Relaxed structures: ZrTiMn4

Films of ZrTiMn4 with (10-10) faces were cut to different thicknesses. Each has the bulk's composition, and bare surfaces. The in-plane lattice was held at the bulk's, and all atoms relaxed.

ZrTiMn4 (P-3m1), relaxed in PBEsol:
{"group": "P-3m1", "cell": {"a": 4.765, "c": 7.907}, "sites": [["Mn", "1a", 0, 0, 0], ["Mn", "1b", 0, 0, 0.5], ["Mn", "6i", 0.1714, 0.3427, 0.7412], ["Ti", "2d", "1/3", "2/3", 0.4421], ["Zr", "2d", "1/3", "2/3", 0.0682]]}

The (10-10) surface of ZrTiMn4 (P-3m1), 4.1 Å film, spin-polarized, relaxed in PBEsol (doubtful):
12
Lattice="4.765 0 0 0 7.9066 0 0 0 15.8283" pbc="T T F"
Mn 2.383 2.011 6.286
Zr 0 0.321 6.422
Ti 0 3.493 6.61
Mn 1.064 5.888 7.499
Mn 3.702 5.888 7.499
Mn 2.383 0 7.914
Mn 2.383 3.953 7.914
Mn 1.064 2.018 8.329
Mn 3.702 2.018 8.329
Ti 0 4.413 9.218
Zr 0 7.585 9.407
Mn 2.383 5.896 9.543

The (10-10) surface of ZrTiMn4 (P-3m1), 8.3 Å film, relaxed in PBEsol (doubtful: the cells may be in different spin or electronic states, so their differences needn't come from the stated change):
24
Lattice="4.765 0 0 0 7.9066 0 0 0 19.9548" pbc="T T F"
Zr 0 0.319 6.41
Ti 0 3.528 6.709
Mn 2.383 1.842 6.774
Mn 1.196 5.824 7.255
Mn 3.569 5.824 7.255
Mn 2.383 7.868 7.74
Mn 2.383 3.984 7.871
Mn 1.125 2.008 8.578
Mn 3.64 2.008 8.578
Ti 0 4.431 9.337
Zr 0 7.362 9.28
Mn 2.383 5.855 9.373
Mn 0 2.051 10.581
Ti 2.383 3.476 10.618
Zr 2.383 0.545 10.674
Mn 1.258 5.898 11.377
Mn 3.507 5.898 11.377
Mn 0 3.923 12.083
Mn 0 0.039 12.215
Mn 1.186 2.082 12.7
Mn 3.579 2.082 12.7
Ti 2.383 4.379 13.246
Mn 0 6.064 13.181
Zr 2.383 7.588 13.544

The (10-10) surface of ZrTiMn4 (P-3m1), 12.4 Å film, relaxed in PBEsol (doubtful: the cells may be in different spin or electronic states, so their differences needn't come from the stated change):
36
Lattice="4.765 0 0 0 7.9066 0 0 0 24.0813" pbc="T T F"
Zr 0 0.331 6.402
Ti 0 3.524 6.726
Mn 2.383 1.883 6.783
Mn 1.204 5.821 7.247
Mn 3.561 5.821 7.247
Mn 2.383 7.874 7.721
Mn 2.383 3.977 7.885
Mn 1.121 2.003 8.607
Mn 3.644 2.003 8.607
Zr 0 7.355 9.245
Ti 0 4.402 9.347
Mn 2.383 5.846 9.395
Zr 2.383 0.53 10.635
Mn 0 2.024 10.638
Ti 2.383 3.471 10.671
Mn 1.219 5.868 11.353
Mn 3.546 5.868 11.353
Mn 0 0 12.041
Mn 0 3.953 12.041
Mn 1.219 2.038 12.728
Mn 3.546 2.038 12.728
Ti 2.383 4.436 13.411
Mn 0 5.882 13.444
Zr 2.383 7.377 13.446
Mn 2.383 2.06 14.686
Ti 0 3.505 14.734
Zr 0 0.552 14.836
Mn 1.121 5.903 15.474
Mn 3.644 5.903 15.474
Mn 2.383 3.929 16.196
Mn 2.383 0.032 16.36
Mn 1.204 2.085 16.834
Mn 3.561 2.085 16.834
Mn 2.383 6.024 17.299
Ti 0 4.382 17.356
Zr 0 7.576 17.679
